Relaxed structures from a DFT study of C on Se's site in GeAsSe (Pnna)

They can include metastable forms and reference structures, such as a clean host or a free molecule. Learned potentials proposed many of the starting structures, and made any amorphous part.

A periodic cell (As16CGe16Se15, charge -2), relaxed in r2SCAN+rVV10:
48
Lattice="10.1717 0 0 0 10.1885 0 0 0 11.9088" pbc="T T T"
Se 10.123 9.004 1.072
As 3.166 5.725 1.412
Se 5.432 8.689 1.388
Se 2.242 1.605 1.466
Se 7.202 1.642 1.559
As 9.852 4.174 1.619
As 8.119 5.919 1.573
As 4.861 4.006 1.677
Ge 1.18 10.107 2.738
Ge 3.979 7.517 2.863
Ge 9.334 7.607 2.892
Ge 6.263 0.037 3.074
Ge 8.739 2.568 3.121
Ge 1.335 5.312 3.068
Ge 3.657 2.484 3.236
Ge 6.446 5.109 3.203
C 0.733 6.972 3.792
As 2.059 8.314 4.247
As 8.091 9.191 4.42
As 9.796 0.824 4.466
As 4.595 0.783 4.638
Se 5.425 6.715 4.61
Se 2.212 3.738 4.68
Se 7.503 3.728 4.793
Se 4.697 3.492 7.232
Se 8.069 6.682 7.235
Se 9.871 3.566 7.262
Se 2.841 6.655 7.268
As 7.238 0.897 7.44
As 5.485 9.325 7.397
As 2.146 0.886 7.498
As 0.41 9.303 7.5
Ge 3.799 5.079 8.747
Ge 8.918 5.105 8.775
Ge 6.586 7.661 8.837
Ge 6.142 2.566 8.89
Ge 1.053 2.563 8.95
Ge 1.5 7.655 8.966
Ge 3.849 0.006 9.065
Ge 8.885 0.024 9.075
As 7.195 4.257 10.35
As 5.48 6.016 10.301
As 2.138 4.241 10.401
As 0.394 5.983 10.4
Se 7.921 8.635 10.546
Se 4.741 1.611 10.568
Se 9.743 1.645 10.579
Se 2.952 8.623 10.588

A periodic cell (As16CGe16Se15), relaxed in r2SCAN+rVV10:
48
Lattice="10.1717 0 0 0 10.1885 0 0 0 11.9088" pbc="T T T"
Se 5.495 8.653 1.333
Se 2.088 1.529 1.423
Se 7.352 1.545 1.396
As 3.134 5.886 1.381
As 9.756 4.208 1.54
As 4.735 4.057 1.562
As 7.989 5.901 1.599
Se 0.61 8.193 1.777
Ge 6.344 0.021 2.884
Ge 4.077 7.596 2.918
Ge 8.754 2.539 3.048
Ge 1.298 5.355 2.951
Ge 1.314 10.144 3.002
Ge 3.467 2.592 3.067
Ge 6.338 4.987 3.17
Ge 8.987 7.403 3.318
C 0.732 7.132 3.533
As 9.764 0.841 4.527
As 4.633 0.906 4.474
As 3.008 9.2 4.485
As 7.98 9.295 4.539
Se 2.096 3.828 4.611
Se 5.439 6.62 4.623
Se 7.322 3.495 4.705
Se 2.812 6.666 7.244
Se 4.663 3.5 7.291
Se 9.787 3.507 7.307
Se 7.989 6.662 7.257
As 2.143 0.918 7.526
As 7.211 0.925 7.522
As 0.402 9.338 7.502
As 5.477 9.335 7.518
Ge 3.752 5.114 8.754
Ge 8.862 5.092 8.788
Ge 1.461 7.654 8.938
Ge 6.588 7.656 8.916
Ge 1.031 2.563 8.983
Ge 6.089 2.572 8.97
Ge 3.797 0.011 9.129
Ge 8.887 0.017 9.1
As 5.446 6.008 10.323
As 2.09 4.273 10.403
As 7.17 4.26 10.398
As 0.347 6 10.375
Se 4.688 1.6 10.635
Se 9.771 1.594 10.621
Se 2.879 8.599 10.605
Se 8.004 8.599 10.588

A periodic cell (As16CGe16Se15, charge +2), relaxed in r2SCAN+rVV10:
48
Lattice="10.1717 0 0 0 10.1885 0 0 0 11.9088" pbc="T T T"
As 7.97 5.609 1.222
As 9.861 3.953 1.345
Se 5.428 8.642 1.312
Se 7.25 1.508 1.353
As 3.148 5.827 1.369
Se 2.018 1.348 1.454
As 4.631 3.893 1.525
Se 0.575 8.068 1.666
Ge 1.295 5.143 2.824
Ge 6.26 0.002 2.873
Ge 8.775 2.403 2.944
Ge 4.126 7.505 2.929
Ge 6.35 4.812 2.991
Ge 8.654 7.361 2.974
Ge 3.382 2.459 3.09
C 0.321 6.789 3.126
Ge 1.306 9.967 3.055
As 9.701 0.701 4.475
As 4.579 0.825 4.532
Se 5.619 6.501 4.495
As 3.025 9.077 4.539
As 7.919 9.192 4.471
Se 7.476 3.517 4.601
Se 1.985 3.725 4.601
Se 2.909 6.726 7.276
Se 9.729 3.626 7.409
Se 7.937 6.763 7.36
Se 4.88 3.651 7.461
As 0.45 9.459 7.53
As 2.175 1.064 7.568
As 5.547 9.491 7.598
As 7.277 1.067 7.67
Ge 3.813 5.232 8.855
Ge 8.926 5.272 8.883
Ge 1.545 7.764 8.923
Ge 1.04 2.687 9.034
Ge 6.606 7.823 9.036
Ge 8.967 0.09 9.181
Ge 3.821 0.151 9.17
Ge 6.154 2.641 9.209
As 0.441 6.151 10.415
As 2.128 4.371 10.451
As 7.19 4.527 10.547
As 5.402 6.232 10.46
Se 2.937 8.689 10.615
Se 9.807 1.704 10.689
Se 8.072 8.704 10.69
Se 4.653 1.679 10.77

A periodic cell (As16CGe16Se15, charge -1, atomic moments summing to 0.5 μB), relaxed in r2SCAN+rVV10:
48
Lattice="10.1717 0 0 0 10.1885 0 0 0 11.9088" pbc="T T T"
Se 0.003 8.951 1.052
As 3.181 5.729 1.376
Se 5.41 8.737 1.367
Se 2.287 1.579 1.479
As 8.118 5.925 1.533
Se 7.221 1.639 1.56
As 9.84 4.166 1.586
As 4.877 3.995 1.667
Ge 1.152 10.139 2.734
Ge 4.031 7.503 2.835
Ge 9.267 7.652 2.843
Ge 1.38 5.243 2.994
Ge 6.266 0.044 3.071
Ge 8.746 2.577 3.123
Ge 3.676 2.493 3.242
Ge 6.464 5.106 3.193
C 0.823 7.035 3.572
As 2.138 8.373 4.167
As 8.095 9.197 4.437
As 9.801 0.836 4.476
As 4.603 0.784 4.643
Se 5.447 6.716 4.598
Se 2.204 3.767 4.67
Se 7.532 3.752 4.792
Se 4.696 3.493 7.227
Se 8.028 6.677 7.248
Se 9.848 3.545 7.271
Se 2.847 6.668 7.269
As 5.48 9.336 7.438
As 2.138 0.888 7.5
As 7.244 0.898 7.451
As 0.399 9.31 7.531
Ge 3.798 5.077 8.739
Ge 8.906 5.104 8.774
Ge 6.128 2.559 8.893
Ge 6.566 7.659 8.863
Ge 1.036 2.548 8.957
Ge 1.494 7.649 8.968
Ge 3.824 0.008 9.082
Ge 8.864 0.013 9.098
As 7.186 4.253 10.34
As 5.465 6.007 10.309
As 2.129 4.237 10.379
As 0.388 5.977 10.392
Se 4.73 1.607 10.575
Se 9.742 1.622 10.597
Se 2.943 8.609 10.594
Se 7.91 8.618 10.571

A periodic cell (As16CGe16Se15, charge +1, atomic moments summing to 0.6 μB), relaxed in r2SCAN+rVV10:
48
Lattice="10.1717 0 0 0 10.1885 0 0 0 11.9088" pbc="T T T"
Se 5.496 8.632 1.31
Se 2.074 1.459 1.428
Se 7.338 1.523 1.378
As 3.155 5.854 1.357
As 4.722 3.991 1.545
As 9.777 4.141 1.49
As 7.966 5.85 1.502
Se 0.632 8.169 1.726
Ge 6.327 0.004 2.866
Ge 1.335 5.226 2.886
Ge 4.101 7.57 2.905
Ge 8.749 2.502 3.03
Ge 1.312 10.119 3.045
Ge 3.463 2.532 3.067
Ge 6.33 4.943 3.138
Ge 8.839 7.436 3.165
C 0.547 6.959 3.3
As 9.742 0.812 4.536
As 4.633 0.863 4.5
As 3.023 9.166 4.497
As 7.954 9.27 4.538
Se 2.088 3.778 4.613
Se 5.465 6.588 4.599
Se 7.344 3.489 4.686
Se 4.717 3.55 7.332
Se 9.784 3.556 7.324
Se 2.859 6.714 7.277
Se 7.969 6.702 7.295
As 2.153 0.964 7.547
As 0.411 9.385 7.527
As 7.22 0.962 7.565
As 5.486 9.375 7.57
Ge 8.868 5.137 8.81
Ge 3.786 5.158 8.789
Ge 1.478 7.697 8.948
Ge 1.036 2.611 8.99
Ge 6.107 2.603 9.028
Ge 6.596 7.702 8.973
Ge 8.901 0.054 9.132
Ge 3.794 0.06 9.162
As 2.108 4.308 10.408
As 7.191 4.309 10.446
As 0.37 6.035 10.374
As 5.457 6.051 10.379
Se 9.782 1.647 10.636
Se 8.027 8.645 10.632
Se 2.865 8.65 10.633
Se 4.683 1.641 10.675

A periodic cell (As16CGe16Se15, charge +2), relaxed in r2SCAN+rVV10:
48
Lattice="10.1717 0 0 0 10.1885 0 0 0 11.9088" pbc="T T T"
Se 2.291 1.448 1.329
Se 7.33 1.526 1.357
Se 5.541 8.553 1.423
As 4.787 4.223 1.611
As 9.775 4.295 1.606
As 3.03 5.958 1.615
Se 0.563 8.376 1.686
As 8.111 6.098 1.858
Ge 3.699 2.482 2.945
Ge 6.509 10.112 2.895
Ge 8.72 2.555 2.983
Ge 1.4 10.187 2.962
Ge 4.107 7.636 3.082
Ge 1.332 5.071 3.165
Ge 6.383 5.084 3.299
Ge 9.344 7.522 3.444
C 0.554 6.438 4.428
As 4.838 0.909 4.471
As 9.86 0.963 4.454
As 3.094 9.346 4.547
Se 2.229 3.398 4.582
As 8.165 9.341 4.598
Se 7.341 3.47 4.714
Se 5.421 6.636 4.792
Se 1.293 6.174 6.043
Se 9.887 3.467 7.341
As 0.172 9.72 7.285
As 2.177 0.98 7.361
Se 8.051 6.564 7.408
As 5.827 9.33 7.357
As 7.189 1.176 7.547
Se 4.557 4.011 7.482
Ge 0.543 7.457 8.13
Ge 3.892 9.987 8.653
Ge 8.785 4.842 8.923
Ge 5.792 2.614 9.029
Ge 1.294 2.658 8.994
Ge 8.882 0.327 9.143
Ge 6.768 7.762 9.066
Ge 3.91 5.519 9.236
Se 2.907 7.804 9.178
As 0.242 6.128 10.242
Se 4.435 1.268 10.481
As 7.102 4.085 10.547
As 2.067 4.498 10.508
Se 8.154 8.841 10.634
Se 10.008 1.735 10.654
As 5.76 6.137 10.677

A periodic cell (As16CGe16Se15, charge +1, net moment 1 μB), relaxed in HSE06:
48
Lattice="10.1717 0 0 0 10.1885 0 0 0 11.9088" pbc="T T T"
Se 5.526 8.613 1.333
Se 2.057 1.479 1.449
Se 7.325 1.532 1.397
As 3.154 5.858 1.379
As 9.774 4.141 1.512
As 7.971 5.84 1.528
As 4.715 4.003 1.567
Se 0.646 8.162 1.742
Ge 6.329 0.005 2.87
Ge 1.335 5.219 2.892
Ge 4.125 7.559 2.914
Ge 8.745 2.496 3.034
Ge 1.319 10.115 3.042
Ge 3.455 2.536 3.072
Ge 6.333 4.939 3.151
Ge 8.845 7.437 3.162
C 0.543 6.959 3.291
As 9.749 0.805 4.524
As 4.629 0.861 4.479
As 3.041 9.166 4.475
As 7.967 9.277 4.518
Se 2.079 3.771 4.604
Se 5.489 6.591 4.601
Se 7.33 3.463 4.675
Se 4.702 3.545 7.338
Se 9.772 3.545 7.327
Se 2.865 6.731 7.289
Se 7.981 6.721 7.311
As 0.407 9.393 7.541
As 7.211 0.949 7.588
As 2.146 0.955 7.566
As 5.482 9.379 7.58
Ge 8.874 5.141 8.799
Ge 3.783 5.163 8.778
Ge 1.481 7.704 8.947
Ge 1.023 2.613 8.985
Ge 6.089 2.603 9.02
Ge 6.595 7.706 8.968
Ge 8.903 0.059 9.138
Ge 3.794 0.058 9.162
As 2.103 4.316 10.382
As 7.177 4.322 10.402
As 0.373 6.039 10.359
As 5.45 6.057 10.359
Se 9.776 1.657 10.629
Se 2.885 8.634 10.614
Se 8.038 8.63 10.609
Se 4.669 1.647 10.661

A periodic cell (As16CGe16Se15), relaxed in HSE06:
48
Lattice="10.1717 0 0 0 10.1885 0 0 0 11.9088" pbc="T T T"
Se 5.514 8.632 1.347
Se 2.079 1.542 1.436
Se 7.338 1.556 1.418
As 3.135 5.884 1.399
As 4.729 4.063 1.589
As 9.761 4.205 1.565
As 8.005 5.895 1.629
Se 0.632 8.181 1.779
Ge 6.344 0.013 2.881
Ge 4.09 7.586 2.921
Ge 1.303 5.354 2.959
Ge 1.323 10.131 2.985
Ge 8.754 2.529 3.053
Ge 3.465 2.584 3.069
Ge 6.345 4.981 3.182
Ge 9.006 7.41 3.308
C 0.738 7.135 3.526
As 9.773 0.819 4.505
As 4.621 0.88 4.451
As 3.007 9.187 4.467
As 7.987 9.294 4.516
Se 2.093 3.812 4.594
Se 5.454 6.623 4.615
Se 7.309 3.464 4.692
Se 4.654 3.497 7.301
Se 9.775 3.502 7.313
Se 2.821 6.681 7.264
Se 7.994 6.685 7.273
As 7.202 0.919 7.546
As 5.472 9.349 7.535
As 0.396 9.354 7.521
As 2.132 0.918 7.55
Ge 3.758 5.122 8.75
Ge 8.86 5.098 8.776
Ge 1.462 7.663 8.936
Ge 6.588 7.667 8.916
Ge 1.017 2.573 8.983
Ge 6.071 2.571 8.97
Ge 3.791 0.017 9.134
Ge 8.886 0.028 9.11
As 5.444 6.019 10.311
As 2.092 4.285 10.377
As 7.156 4.274 10.362
As 0.349 5.998 10.351
Se 4.668 1.613 10.627
Se 9.759 1.613 10.615
Se 2.89 8.59 10.588
Se 8.015 8.593 10.571

A periodic cell (As16CGe16Se15, charge -1, net moment 1 μB), relaxed in HSE06:
48
Lattice="10.1717 0 0 0 10.1885 0 0 0 11.9088" pbc="T T T"
Se 10.146 8.98 1.048
As 3.204 5.718 1.394
Se 5.415 8.737 1.392
Se 2.291 1.582 1.498
Se 7.219 1.634 1.565
As 9.852 4.175 1.605
As 8.133 5.919 1.563
As 4.873 3.979 1.698
Ge 1.152 10.134 2.726
Ge 4.039 7.498 2.842
Ge 9.291 7.66 2.837
Ge 1.399 5.24 2.999
Ge 6.276 0.043 3.075
Ge 8.747 2.57 3.111
Ge 6.47 5.093 3.196
Ge 3.673 2.479 3.257
C 0.834 7.029 3.561
As 2.134 8.364 4.143
As 8.111 9.195 4.418
As 9.802 0.824 4.456
As 4.606 0.764 4.648
Se 5.466 6.72 4.574
Se 2.203 3.758 4.666
Se 7.519 3.714 4.775
Se 4.665 3.481 7.244
Se 9.826 3.533 7.284
Se 2.864 6.689 7.273
Se 8.041 6.704 7.265
As 2.122 0.891 7.523
As 7.232 0.901 7.476
As 0.396 9.321 7.55
As 5.486 9.346 7.451
Ge 3.785 5.085 8.732
Ge 8.901 5.111 8.765
Ge 6.107 2.565 8.893
Ge 6.569 7.664 8.865
Ge 1.022 2.556 8.96
Ge 1.505 7.656 8.961
Ge 3.821 0.01 9.078
Ge 8.86 0.02 9.104
As 7.179 4.259 10.316
As 5.463 6.001 10.283
As 2.115 4.251 10.361
As 0.387 5.985 10.365
Se 4.711 1.612 10.56
Se 9.73 1.635 10.585
Se 2.959 8.603 10.577
Se 7.923 8.612 10.558

A periodic cell (As16CGe16Se15, charge -2), relaxed in HSE06:
48
Lattice="10.1717 0 0 0 10.1885 0 0 0 11.9088" pbc="T T T"
Se 10.099 9.017 1.083
As 3.182 5.716 1.444
Se 5.432 8.703 1.395
Se 2.248 1.604 1.491
Se 7.218 1.634 1.566
As 9.859 4.179 1.636
As 8.145 5.921 1.601
As 4.863 4 1.706
Ge 1.18 10.105 2.743
Ge 3.993 7.528 2.871
Ge 9.353 7.614 2.893
Ge 6.287 0.024 3.065
Ge 8.747 2.566 3.116
Ge 1.347 5.294 3.072
Ge 3.656 2.48 3.238
Ge 6.46 5.103 3.207
C 0.742 6.957 3.771
As 2.044 8.295 4.225
As 9.783 0.814 4.448
As 8.105 9.184 4.413
As 4.59 0.745 4.606
Se 5.454 6.722 4.586
Se 2.195 3.714 4.664
Se 7.504 3.705 4.775
Se 4.656 3.484 7.248
Se 9.841 3.55 7.273
Se 2.872 6.683 7.277
Se 8.063 6.714 7.254
As 5.492 9.347 7.423
As 2.131 0.893 7.514
As 7.234 0.907 7.459
As 0.406 9.321 7.524
Ge 3.793 5.09 8.748
Ge 8.912 5.118 8.761
Ge 6.585 7.673 8.849
Ge 6.115 2.571 8.887
Ge 1.033 2.568 8.952
Ge 1.51 7.661 8.956
Ge 3.838 0.011 9.064
Ge 8.873 0.028 9.081
As 7.192 4.261 10.317
As 5.485 6.013 10.285
As 2.124 4.252 10.381
As 0.396 5.988 10.37
Se 7.937 8.627 10.545
Se 4.723 1.612 10.555
Se 9.731 1.644 10.569
Se 2.971 8.61 10.566

A periodic cell (As16CGe16Se15, charge +2), relaxed in HSE06:
48
Lattice="10.1717 0 0 0 10.1885 0 0 0 11.9088" pbc="T T T"
As 7.977 5.601 1.235
Se 5.453 8.622 1.317
Se 7.248 1.512 1.368
As 9.86 3.957 1.352
As 3.144 5.829 1.398
Se 2.009 1.376 1.478
As 4.62 3.9 1.544
Se 0.58 8.052 1.675
Ge 1.292 5.134 2.838
Ge 8.776 2.403 2.942
Ge 4.149 7.503 2.932
Ge 6.26 10.187 2.863
Ge 6.349 4.813 2.994
Ge 8.664 7.363 2.974
Ge 1.312 9.968 3.045
Ge 3.38 2.46 3.103
C 0.318 6.788 3.115
As 7.926 9.2 4.446
As 9.705 0.693 4.455
As 4.582 0.812 4.514
Se 5.635 6.503 4.49
As 3.036 9.076 4.516
Se 7.463 3.498 4.582
Se 1.973 3.712 4.595
Se 2.922 6.749 7.287
Se 9.712 3.615 7.422
Se 7.949 6.774 7.38
Se 4.882 3.65 7.475
As 0.444 9.466 7.548
As 2.165 1.052 7.581
As 5.543 9.498 7.617
As 7.265 1.064 7.696
Ge 3.82 5.242 8.845
Ge 8.929 5.272 8.881
Ge 1.545 7.767 8.921
Ge 1.029 2.683 9.026
Ge 6.602 7.819 9.033
Ge 8.964 0.096 9.189
Ge 3.816 0.157 9.173
Ge 6.141 2.642 9.219
As 2.131 4.37 10.418
As 0.452 6.144 10.397
As 7.178 4.546 10.527
As 5.4 6.238 10.457
Se 2.944 8.685 10.593
Se 9.808 1.71 10.681
Se 8.081 8.686 10.665
Se 4.628 1.696 10.762

A periodic cell (As16CGe16Se15, charge +2), relaxed in HSE06:
48
Lattice="10.1717 0 0 0 10.1885 0 0 0 11.9088" pbc="T T T"
Se 2.296 1.454 1.346
Se 7.324 1.533 1.375
Se 5.579 8.533 1.432
As 4.793 4.229 1.639
As 9.785 4.279 1.64
As 3.043 5.953 1.639
Se 0.596 8.345 1.716
As 8.134 6.077 1.874
Ge 6.516 10.11 2.892
Ge 3.7 2.482 2.957
Ge 8.709 2.549 2.999
Ge 1.411 10.181 2.957
Ge 4.132 7.635 3.075
Ge 1.34 5.066 3.176
Ge 6.396 5.084 3.305
Ge 9.347 7.522 3.441
As 9.87 0.954 4.444
C 0.528 6.419 4.431
As 4.841 0.891 4.456
As 3.109 9.345 4.521
Se 2.219 3.393 4.583
As 8.175 9.353 4.587
Se 7.316 3.448 4.711
Se 5.447 6.645 4.782
Se 1.263 6.172 6.044
As 0.146 9.75 7.287
As 2.157 0.988 7.369
Se 9.872 3.46 7.35
Se 8.068 6.579 7.419
As 5.821 9.332 7.37
Se 4.54 4.028 7.496
As 7.171 1.176 7.561
Ge 0.544 7.481 8.116
Ge 3.879 9.994 8.65
Ge 8.779 4.846 8.911
Ge 5.781 2.629 9.024
Ge 1.27 2.659 8.993
Ge 8.871 0.344 9.148
Se 2.903 7.793 9.115
Ge 6.783 7.767 9.065
Ge 3.908 5.506 9.258
As 0.251 6.13 10.196
Se 4.41 1.283 10.451
As 7.096 4.094 10.537
As 2.047 4.491 10.497
Se 8.191 8.831 10.614
Se 9.988 1.755 10.651
As 5.771 6.144 10.667

A periodic cell (As16CGe16Se15, charge +1, net moment 1 μB), relaxed in DD-RSH-CAM:
48
Lattice="10.1717 0 0 0 10.1885 0 0 0 11.9088" pbc="T T T"
Se 5.528 8.614 1.332
Se 2.053 1.477 1.449
Se 7.325 1.533 1.397
As 3.156 5.858 1.371
As 9.774 4.139 1.505
As 7.972 5.841 1.52
As 4.716 4 1.561
Se 0.647 8.16 1.742
Ge 6.33 0.005 2.872
Ge 1.336 5.219 2.888
Ge 4.127 7.559 2.914
Ge 8.746 2.496 3.035
Ge 1.318 10.112 3.042
Ge 3.452 2.537 3.072
Ge 6.334 4.939 3.15
Ge 8.844 7.438 3.161
C 0.541 6.958 3.294
As 9.751 0.806 4.532
As 4.629 0.864 4.487
As 3.041 9.165 4.483
As 7.967 9.277 4.529
Se 2.078 3.774 4.605
Se 5.49 6.591 4.603
Se 7.331 3.464 4.677
Se 4.7 3.545 7.336
Se 9.771 3.545 7.324
Se 2.865 6.731 7.287
Se 7.98 6.72 7.308
As 0.407 9.392 7.534
As 2.147 0.957 7.559
As 7.212 0.95 7.581
As 5.481 9.378 7.572
Ge 8.873 5.141 8.799
Ge 3.782 5.163 8.778
Ge 1.483 7.704 8.947
Ge 1.021 2.614 8.985
Ge 6.087 2.603 9.02
Ge 6.597 7.706 8.966
Ge 8.903 0.059 9.138
Ge 3.794 0.058 9.162
As 2.103 4.315 10.389
As 7.176 4.322 10.409
As 0.371 6.04 10.365
As 5.449 6.06 10.364
Se 9.775 1.657 10.63
Se 2.887 8.634 10.616
Se 8.039 8.629 10.609
Se 4.668 1.647 10.663

A periodic cell (As16CGe16Se15), relaxed in DD-RSH-CAM:
48
Lattice="10.1717 0 0 0 10.1885 0 0 0 11.9088" pbc="T T T"
Se 5.515 8.633 1.345
Se 2.074 1.54 1.436
Se 7.338 1.556 1.417
As 3.136 5.884 1.391
As 4.73 4.059 1.582
As 9.761 4.204 1.557
As 8.004 5.898 1.621
Se 0.636 8.178 1.778
Ge 6.345 0.012 2.882
Ge 4.092 7.586 2.92
Ge 1.301 5.355 2.955
Ge 1.322 10.127 2.987
Ge 8.754 2.529 3.054
Ge 3.46 2.585 3.068
Ge 6.345 4.981 3.18
Ge 9.009 7.408 3.306
C 0.741 7.136 3.532
As 9.773 0.819 4.513
As 4.622 0.883 4.457
As 3.009 9.186 4.474
As 7.987 9.292 4.523
Se 2.091 3.816 4.595
Se 5.455 6.622 4.617
Se 7.311 3.466 4.695
Se 4.653 3.497 7.3
Se 9.774 3.503 7.311
Se 2.822 6.681 7.262
Se 7.993 6.684 7.27
As 2.133 0.92 7.544
As 7.202 0.92 7.54
As 5.471 9.348 7.528
As 0.396 9.353 7.514
Ge 3.757 5.122 8.75
Ge 8.859 5.098 8.776
Ge 1.464 7.663 8.936
Ge 6.589 7.668 8.915
Ge 1.015 2.574 8.983
Ge 6.069 2.572 8.97
Ge 3.792 0.017 9.134
Ge 8.887 0.029 9.109
As 5.443 6.021 10.317
As 2.092 4.284 10.385
As 7.156 4.273 10.37
As 0.348 6 10.357
Se 4.667 1.613 10.629
Se 9.758 1.614 10.617
Se 2.892 8.59 10.59
Se 8.016 8.592 10.572

A periodic cell (As16CGe16Se15, charge -1, net moment 1 μB), relaxed in DD-RSH-CAM:
48
Lattice="10.1717 0 0 0 10.1885 0 0 0 11.9088" pbc="T T T"
Se 10.148 8.983 1.048
As 3.206 5.721 1.388
Se 5.418 8.738 1.387
Se 2.288 1.585 1.496
Se 7.218 1.634 1.566
As 9.852 4.171 1.6
As 8.131 5.919 1.554
As 4.875 3.978 1.693
Ge 1.155 10.135 2.727
Ge 4.042 7.503 2.842
Ge 9.293 7.661 2.834
Ge 1.399 5.239 2.999
Ge 6.274 0.04 3.073
Ge 8.747 2.568 3.114
Ge 6.471 5.094 3.196
Ge 3.669 2.479 3.256
C 0.832 7.027 3.565
As 2.134 8.363 4.148
As 8.111 9.193 4.424
As 9.805 0.824 4.466
As 4.596 0.756 4.649
Se 5.469 6.723 4.575
Se 2.202 3.759 4.668
Se 7.52 3.716 4.777
Se 4.664 3.481 7.243
Se 9.826 3.534 7.282
Se 2.865 6.688 7.271
Se 8.041 6.703 7.263
As 5.487 9.345 7.446
As 2.122 0.892 7.516
As 7.233 0.903 7.469
As 0.395 9.32 7.541
Ge 3.785 5.085 8.733
Ge 8.901 5.11 8.765
Ge 6.106 2.565 8.894
Ge 6.571 7.664 8.867
Ge 1.02 2.556 8.96
Ge 1.507 7.657 8.959
Ge 3.821 0.01 9.078
Ge 8.86 0.02 9.104
As 7.179 4.258 10.323
As 5.462 6.003 10.291
As 2.115 4.25 10.369
As 0.387 5.988 10.371
Se 4.709 1.613 10.562
Se 9.727 1.635 10.587
Se 2.961 8.601 10.577
Se 7.926 8.611 10.56

A periodic cell (As16CGe16Se15, charge -2), relaxed in DD-RSH-CAM:
48
Lattice="10.1717 0 0 0 10.1885 0 0 0 11.9088" pbc="T T T"
Se 10.099 9.021 1.083
As 3.184 5.717 1.438
Se 5.435 8.703 1.39
Se 2.244 1.608 1.488
Se 7.218 1.633 1.567
As 9.86 4.176 1.63
As 8.144 5.921 1.594
As 4.866 3.998 1.7
Ge 1.183 10.107 2.744
Ge 3.997 7.532 2.871
Ge 9.356 7.613 2.89
Ge 6.285 0.021 3.064
Ge 8.746 2.566 3.118
Ge 1.348 5.295 3.071
Ge 3.652 2.48 3.236
Ge 6.461 5.105 3.207
C 0.738 6.953 3.78
As 2.042 8.291 4.226
As 8.105 9.181 4.418
As 9.785 0.815 4.456
As 4.581 0.738 4.606
Se 5.457 6.724 4.588
Se 2.194 3.716 4.666
Se 7.505 3.708 4.778
Se 4.655 3.485 7.247
Se 9.84 3.55 7.271
Se 2.874 6.682 7.274
Se 8.063 6.713 7.253
As 5.492 9.344 7.416
As 2.13 0.894 7.509
As 7.233 0.906 7.454
As 0.405 9.319 7.516
Ge 3.793 5.091 8.75
Ge 8.911 5.118 8.762
Ge 6.114 2.572 8.888
Ge 6.587 7.673 8.85
Ge 1.031 2.569 8.953
Ge 1.512 7.661 8.955
Ge 3.839 0.012 9.064
Ge 8.874 0.028 9.081
As 7.193 4.259 10.326
As 5.485 6.015 10.292
As 2.124 4.251 10.389
As 0.395 5.99 10.375
Se 7.94 8.627 10.547
Se 4.722 1.613 10.557
Se 9.729 1.645 10.571
Se 2.973 8.609 10.566

A periodic cell (As16CGe16Se15, charge +2), relaxed in DD-RSH-CAM:
48
Lattice="10.1717 0 0 0 10.1885 0 0 0 11.9088" pbc="T T T"
As 7.98 5.601 1.23
As 9.862 3.955 1.347
Se 5.456 8.622 1.316
Se 7.249 1.514 1.369
As 3.146 5.83 1.391
Se 2.006 1.374 1.476
As 4.621 3.897 1.539
Se 0.581 8.049 1.675
Ge 1.294 5.136 2.836
Ge 8.777 2.403 2.944
Ge 4.151 7.504 2.932
Ge 6.261 10.187 2.866
Ge 6.351 4.812 2.995
Ge 8.662 7.365 2.974
Ge 1.31 9.966 3.046
Ge 3.376 2.46 3.103
C 0.316 6.788 3.119
As 9.707 0.694 4.466
As 4.58 0.815 4.521
Se 5.636 6.503 4.492
As 3.035 9.074 4.522
As 7.926 9.199 4.458
Se 7.465 3.499 4.586
Se 1.971 3.715 4.596
Se 2.923 6.748 7.284
Se 9.711 3.615 7.419
Se 7.949 6.774 7.377
Se 4.88 3.649 7.472
As 0.444 9.464 7.54
As 2.165 1.054 7.574
As 5.542 9.497 7.608
As 7.266 1.065 7.688
Ge 3.819 5.24 8.844
Ge 8.928 5.272 8.881
Ge 1.547 7.766 8.92
Ge 1.026 2.682 9.025
Ge 6.603 7.82 9.032
Ge 8.964 0.096 9.187
Ge 3.816 0.157 9.172
Ge 6.139 2.642 9.217
As 2.13 4.369 10.424
As 0.45 6.145 10.403
As 7.175 4.547 10.531
As 5.398 6.241 10.461
Se 2.945 8.685 10.594
Se 9.806 1.709 10.682
Se 8.083 8.684 10.665
Se 4.628 1.695 10.763

A periodic cell (As16CGe16Se15, charge +2), relaxed in DD-RSH-CAM:
48
Lattice="10.1717 0 0 0 10.1885 0 0 0 11.9088" pbc="T T T"
Se 2.295 1.453 1.343
Se 7.322 1.534 1.372
Se 5.582 8.533 1.431
As 4.795 4.227 1.632
As 9.785 4.278 1.633
As 3.045 5.954 1.63
Se 0.6 8.343 1.719
As 8.133 6.079 1.868
Ge 6.517 10.111 2.891
Ge 3.698 2.481 2.956
Ge 8.707 2.55 2.998
Ge 1.412 10.182 2.959
Ge 4.135 7.635 3.075
Ge 1.342 5.065 3.173
Ge 6.396 5.083 3.306
Ge 9.346 7.523 3.441
As 9.869 0.956 4.45
C 0.529 6.417 4.428
As 4.843 0.893 4.462
As 3.11 9.344 4.529
Se 2.22 3.393 4.584
As 8.175 9.353 4.595
Se 7.315 3.447 4.713
Se 5.448 6.644 4.784
Se 1.261 6.169 6.038
As 0.147 9.751 7.283
As 2.159 0.99 7.362
Se 9.871 3.454 7.352
Se 8.069 6.576 7.419
As 5.822 9.332 7.365
Se 4.537 4.032 7.498
As 7.171 1.179 7.556
Ge 0.543 7.478 8.111
Ge 3.878 9.993 8.649
Ge 8.781 4.843 8.914
Ge 5.777 2.629 9.024
Ge 1.272 2.659 8.995
Ge 8.871 0.347 9.148
Se 2.899 7.792 9.108
Ge 6.785 7.766 9.065
Ge 3.908 5.508 9.263
As 0.252 6.134 10.202
Se 4.404 1.283 10.451
As 7.095 4.091 10.544
As 2.046 4.492 10.507
Se 8.191 8.834 10.615
Se 9.988 1.756 10.654
As 5.773 6.147 10.675
